Computed properties of RbKNb2O6 (R3m)

This crystal was built from KNbO3 (R3m) by replacing 50% of the K by Na in an ordered pattern, then replacing Na by Rb.

How was it computed?
The geometry is from r2SCAN (our DFT code, 500 eV cutoff) under symmetry constraints. Single-point runs followed with the hybrid HSE06 (VASP). Values from PBEsol (our DFT code) follow a separate relaxation.

Computing times, on virtual CPUs of a shared AMD EPYC server
Method | k-points | One run
r2SCAN (our DFT code) | 6×6×6 | 36 s on 1 CPU
PBEsol (our DFT code) | 6×6×6 | 29 s on 1 CPU
M11-L (VASP) | 6×6×6 | not given
r2SCAN+D3(BJ)-ATM (our DFT code) | 6×6×6 | 28 s on 1 CPU
HSE12s (our DFT code) | 3×3×3 | 34 s on 1 CPU
HSE06 (VASP) | 3×3×3 | not given
One run is the wall time to compute the 10-atom cell from scratch, at fixed geometry with those k-points, plus any analysis of its bands, orbitals and charges, which differs between methods.

Where are the atoms?
data_RbKNb2O6
_symmetry_space_group_name_H-M 'R3m'
_symmetry_Int_Tables_number 160
_cell_length_a 5.728
_cell_length_b 5.728
_cell_length_c 14.099
_cell_angle_alpha 90
_cell_angle_beta 90
_cell_angle_gamma 120
loop_
_atom_site_label
_atom_site_fract_x
_atom_site_fract_y
_atom_site_fract_z
O1 0.3282 0.1641 0.1754
O2 0.5022 0.0044 0.0092
Rb1 0 0 0.0012
K1 0 0 0.4995
Nb1 0 0 0.2428
Nb2 0 0 0.7428

What is known of its stability?
At 0 K, r2SCAN finds no imaginary vibration at the zone centre, though the machine-learned potential MACE-MPA-0 finds almost no stiffness against one strain.

What does the calculation predict?
Property | Method and value
Band gap (eV) | r2SCAN gives 2.90, HSE06 gives 3.86, PBEsol gives 2.30
Formation energy (eV/atom) | r2SCAN gives −2.737, PBEsol gives −2.566
Volume per atom (Å³) | r2SCAN gives 13.35, PBEsol gives 13.13
Mean static permittivity | r2SCAN gives 25.3, PBEsol gives 33.8
Bulk modulus (GPa) | PBEsol gives 117
Harmonic-mean electron mass (m_e) | r2SCAN gives 0.939, PBEsol gives 0.767

In r2SCAN the gap is direct; the valence edge is mainly O p; the conduction edge is mainly Nb d.